Ni4Si5Ge3 (P-43m)

This crystal was derived from NiSi2 (Fm-3m) by replacing 37.5% of the Si by Ge in an ordered pattern.

VASP relaxed the cell in r2SCAN, with PBE PAW potentials (Si, Ni, Ge_d), a 500 eV cutoff, Gaussian smearing of 0.1 eV. A copy was also relaxed with PBEsol (VASP).

Computing times, on virtual CPUs of a shared Intel Xeon server
Method | k-points | One run
r2SCAN (VASP) | 6×6×6 | not given
PBEsol (VASP) | 6×6×6 | not given
PBEsol+DMFT (w2dynamics) | 8×8×8 | 5.4 min on 8 CPUs
One run is the wall time to compute the 12-atom cell from scratch, at fixed geometry with those k-points, plus any analysis of its bands, orbitals and charges, which differs between methods. DMFT's k-points and times are for primitive cells, which can have fewer atoms, and one run covers its bands and all the iterations of its loop.

r2SCAN: This metal's shear constants change too much with the k-mesh or smearing to give. The properties listed below are for a state with no moment on Ni. The thermal expansion is from quasi-harmonic theory to first order, for the perfect crystal. Against 74 measured crystals, r2SCAN's mean coefficient was typically 10% off, and one time in ten 30% or more. PBEsol's was no worse, at 9% and 21%. The phonons were computed in supercells, with k-meshes of their own and a smearing of 0.3 eV. The learned potential's expansion is only a rough guide: typically 10% off PBEsol's, and at times a third or more. A metal's electrons add a small part, which the learned potential leaves out. The heat capacity is that of harmonic phonons and any free electrons at the static lattice, with the work of expansion. Against 65 measured crystals, the heat capacity in r2SCAN or PBEsol was typically 1.5% off, and one time in ten 5% or more.

The crystal is cubic (P-43m). Its primitive cell in POSCAR format:
Ni4Si5Ge3
1.0
0 -5.5031 0
0 0 5.5031
-5.5031 0 0
Ge Si Ni
3 5 4
Direct
0.75 0.25 0.75
0.75 0.75 0.25
0.25 0.25 0.25
0.25 0.75 0.75
0.25 0.75 0.25
0.25 0.25 0.75
0.75 0.75 0.75
0.75 0.25 0.25
0.0057 0.9943 0.9943
0.0057 0.5057 0.5057
0.4943 0.9943 0.5057
0.4943 0.5057 0.9943

At 0 K, r2SCAN finds no imaginary vibration at the zone centre.

Method | Formation energy (eV/atom) | Volume per atom (Å³) | Mean linear thermal expansion coefficient at 300 K (10⁻⁶/K) | Heat capacity at constant pressure at 300 K (J/(K·mol of atoms))
r2SCAN | −0.228 | 13.89 | 11.3 | 22.9
PBEsol | −0.339 | 13.89 | 10.8 | 23.0

It has no band gap in r2SCAN. Dynamical mean-field theory (PBEsol+DMFT in w2dynamics; U = 8.5 eV and J = 0.93 eV on Ni d) describes the paramagnet at 600 K. Such results depend on U and J. The paramagnet is a Fermi liquid. It has a mass enhancement of 1.1 and no large unscreened d moment.